Relaxed structures: In5P4As

In In5P4As, every P atom was replaced by N or Sb. Each began in the structure of In5P4As, and the atoms and the lattice relaxed within its symmetry.

In5Sb4As (R3m), relaxed in LDA (VASP):
{"group": "R3m", "cell": {"a": 4.511, "c": 55.192}, "sites": [["As", "3a", 0, 0, 0.9496], ["In", "3a", 0, 0, 0.2014], ["In", "3a", 0, 0, 0.3985], ["In", "3a", 0, 0, 0.6031], ["In", "3a", 0, 0, 0.8], ["In", "3a", 0, 0, 0.9971], ["Sb", "3a", 0, 0, 0.1508], ["Sb", "3a", 0, 0, 0.348], ["Sb", "3a", 0, 0, 0.5522], ["Sb", "3a", 0, 0, 0.7494]]}
